Relaxed structures: YScIn2N4

In YScIn2N4, every In atom was replaced by Al or Ga. Each began in the structure of YScIn2N4, and the atoms and the lattice relaxed within its symmetry.

YScIn2N4 (C2/m), relaxed in rev-vdW-DF2 (CP2K):
{"group": "C2/m", "cell": {"a": 10.801, "b": 3.363, "c": 5.843, "beta": 100.24}, "sites": [["In", "4i", 0.2484, 0.5, 0.7451], ["N", "4i", 0.1186, 0.5, 0.3823], ["N", "4i", 0.1234, 0, 0.8627], ["Sc", "2c", 0, 0, 0.5], ["Y", "2b", 0, 0.5, 0]]}

YScAl2N4 (C2/m), relaxed in r2SCAN+D3(BJ)-ATM (our DFT code):
{"group": "C2/m", "cell": {"a": 10.167, "b": 3.088, "c": 5.478, "beta": 99.32}, "sites": [["Al", "4i", 0.2444, 0.5, 0.7352], ["N", "4i", 0.136, 0.5, 0.386], ["N", "4i", 0.1399, 0, 0.8593], ["Sc", "2c", 0, 0, 0.5], ["Y", "2b", 0, 0.5, 0]]}

YScGa2N4 (C2/m), unstable to distortion according to a learned potential, relaxed in PBEsol (our DFT code):
{"group": "C2/m", "cell": {"a": 10.094, "b": 3.132, "c": 5.746, "beta": 97.34}, "sites": [["Ga", "4i", 0.2387, 0.5, 0.7217], ["N", "4i", 0.1308, 0, 0.8412], ["N", "4i", 0.1311, 0.5, 0.3773], ["Sc", "2c", 0, 0, 0.5], ["Y", "2b", 0, 0.5, 0]]}

YScGa2N4 (C2/m), unstable to distortion according to a learned potential, relaxed in r2SCAN+D3(BJ)-ATM (our DFT code):
{"group": "C2/m", "cell": {"a": 10.135, "b": 3.124, "c": 5.79, "beta": 96.86}, "sites": [["Ga", "4i", 0.237, 0.5, 0.7174], ["N", "4i", 0.1303, 0, 0.837], ["N", "4i", 0.1322, 0.5, 0.3765], ["Sc", "2c", 0, 0, 0.5], ["Y", "2b", 0, 0.5, 0]]}

YScGa2N4 (C2/m), unstable to distortion according to a learned potential, relaxed in LDA (SIESTA):
{"group": "C2/m", "cell": {"a": 10.044, "b": 3.134, "c": 5.646, "beta": 98.44}, "sites": [["Ga", "4i", 0.2417, 0.5, 0.7296], ["N", "4i", 0.1301, 0.5, 0.3806], ["N", "4i", 0.1327, 0, 0.8496], ["Sc", "2c", 0, 0, 0.5], ["Y", "2b", 0, 0.5, 0]]}

YScGa2N4 (C2/m), held on the lattice of YScIn2N4, relaxed in r2SCAN (our DFT code):
{"group": "C2/m", "cell": {"a": 10.765, "b": 3.336, "c": 5.799, "beta": 100.19}, "sites": [["Ga", "4i", 0.2321, 0.5, 0.7206], ["N", "4i", 0.1293, 0, 0.8465], ["N", "4i", 0.1304, 0.5, 0.3854], ["Sc", "2c", 0, 0, 0.5], ["Y", "2b", 0, 0.5, 0]]}

YScGa2N4 (C2/m), held on the lattice of YScIn2N4, relaxed in PBEsol (our DFT code):
{"group": "C2/m", "cell": {"a": 10.681, "b": 3.326, "c": 5.78, "beta": 100.25}, "sites": [["Ga", "4i", 0.2342, 0.5, 0.7238], ["N", "4i", 0.1293, 0, 0.8493], ["N", "4i", 0.1297, 0.5, 0.3857], ["Sc", "2c", 0, 0, 0.5], ["Y", "2b", 0, 0.5, 0]]}

YScGa2N4 (C2/m), held on the lattice of YScIn2N4, relaxed in r2SCAN+D3(BJ)-ATM (our DFT code):
{"group": "C2/m", "cell": {"a": 10.737, "b": 3.328, "c": 5.785, "beta": 100.21}, "sites": [["Ga", "4i", 0.2331, 0.5, 0.7221], ["N", "4i", 0.1298, 0, 0.8479], ["N", "4i", 0.1304, 0.5, 0.3857], ["Sc", "2c", 0, 0, 0.5], ["Y", "2b", 0, 0.5, 0]]}

YScGa2N4 (C2/m), held on the lattice of YScIn2N4, relaxed in LDA (SIESTA):
{"group": "C2/m", "cell": {"a": 10.615, "b": 3.311, "c": 5.754, "beta": 100.28}, "sites": [["Ga", "4i", 0.2356, 0.5, 0.7261], ["N", "4i", 0.129, 0.5, 0.386], ["N", "4i", 0.1295, 0, 0.8509], ["Sc", "2c", 0, 0, 0.5], ["Y", "2b", 0, 0.5, 0]]}
